Relaxed structures: Fe3Si

In Fe3Si, one Fe atom in 24 (next to 8 Fe) was replaced by Rh or Re. All runs used one cell of 32 atoms, in which the atoms and the lattice relaxed.

Fe3Si (Fm-3m), spin-polarized, relaxed in r2SCAN-L (VASP):
{"group": "Fm-3m", "cell": {"a": 5.577}, "sites": [["Fe", "4a", 0, 0, 0], ["Fe", "8c", 0.25, 0.25, 0.25], ["Si", "4b", 0, 0, 0.5]]}

Rh substituting for Fe (next to 8 Fe) in Fe3Si (Fm-3m), 1 in 24, spin-polarized, relaxed in r2SCAN (our DFT code):
{"group": "Fm-3m", "cell": {"a": 11.306}, "sites": [["Fe", "4b", 0, 0, 0.5], ["Fe", "24d", 0, 0.25, 0.25], ["Fe", "32f", 0.1249, 0.1249, 0.3751], ["Fe", "32f", 0.1271, 0.1271, 0.1271], ["Rh", "4a", 0, 0, 0], ["Si", "8c", 0.25, 0.25, 0.25], ["Si", "24e", 0, 0, 0.2516]]}

Rh substituting for Fe (next to 8 Fe) in Fe3Si (Fm-3m), 1 in 24, spin-polarized, relaxed in PBEsol (our DFT code):
{"group": "Fm-3m", "cell": {"a": 11.086}, "sites": [["Fe", "4b", 0, 0, 0.5], ["Fe", "24d", 0, 0.25, 0.25], ["Fe", "32f", 0.1246, 0.1246, 0.3754], ["Fe", "32f", 0.1272, 0.1272, 0.1272], ["Rh", "4a", 0, 0, 0], ["Si", "8c", 0.25, 0.25, 0.25], ["Si", "24e", 0, 0, 0.2501]]}

Rh substituting for Fe (next to 8 Fe) in Fe3Si (Fm-3m), 1 in 24, spin-polarized, relaxed in r2SCAN-L (VASP):
{"group": "Fm-3m", "cell": {"a": 11.23}, "sites": [["Fe", "4b", 0, 0, 0.5], ["Fe", "24d", 0, 0.25, 0.25], ["Fe", "32f", 0.1245, 0.1245, 0.3755], ["Fe", "32f", 0.1273, 0.1273, 0.1273], ["Rh", "4a", 0, 0, 0], ["Si", "8c", 0.25, 0.25, 0.25], ["Si", "24e", 0, 0, 0.2508]]}

Rh substituting for Fe (next to 8 Fe) in Fe3Si (Fm-3m), 1 in 24, spin-polarized, relaxed in HSE06 (our DFT code):
{"group": "Fm-3m", "cell": {"a": 11.549}, "sites": [["Fe", "4b", 0, 0, 0.5], ["Fe", "24d", 0, 0.25, 0.25], ["Fe", "32f", 0.1249, 0.1249, 0.1249], ["Fe", "32f", 0.127, 0.127, 0.373], ["Rh", "4a", 0, 0, 0], ["Si", "8c", 0.25, 0.25, 0.25], ["Si", "24e", 0, 0, 0.2678]]}

Re substituting for Fe (next to 8 Fe) in Fe3Si (Fm-3m), 1 in 24, spin-polarized, relaxed in r2SCAN (our DFT code):
{"group": "Fm-3m", "cell": {"a": 11.302}, "sites": [["Fe", "4b", 0, 0, 0.5], ["Fe", "24d", 0, 0.25, 0.25], ["Fe", "32f", 0.1236, 0.1236, 0.3764], ["Fe", "32f", 0.128, 0.128, 0.128], ["Re", "4a", 0, 0, 0], ["Si", "8c", 0.25, 0.25, 0.25], ["Si", "24e", 0, 0, 0.245]]}

Re substituting for Fe (next to 8 Fe) in Fe3Si (Fm-3m), 1 in 24, spin-polarized, relaxed in PBEsol (our DFT code):
{"group": "Fm-3m", "cell": {"a": 11.087}, "sites": [["Fe", "4b", 0, 0, 0.5], ["Fe", "24d", 0, 0.25, 0.25], ["Fe", "32f", 0.1251, 0.1251, 0.1251], ["Fe", "32f", 0.1256, 0.1256, 0.3744], ["Re", "4a", 0, 0, 0], ["Si", "8c", 0.25, 0.25, 0.25], ["Si", "24e", 0, 0, 0.2537]]}

Re substituting for Fe (next to 8 Fe) in Fe3Si (Fm-3m), 1 in 24, spin-polarized, relaxed in HSE06 (our DFT code):
{"group": "Fm-3m", "cell": {"a": 11.529}, "sites": [["Fe", "4b", 0, 0, 0.5], ["Fe", "24d", 0, 0.25, 0.25], ["Fe", "32f", 0.1235, 0.1235, 0.3765], ["Fe", "32f", 0.1293, 0.1293, 0.1293], ["Re", "4a", 0, 0, 0], ["Si", "8c", 0.25, 0.25, 0.25], ["Si", "24e", 0, 0, 0.2444]]}
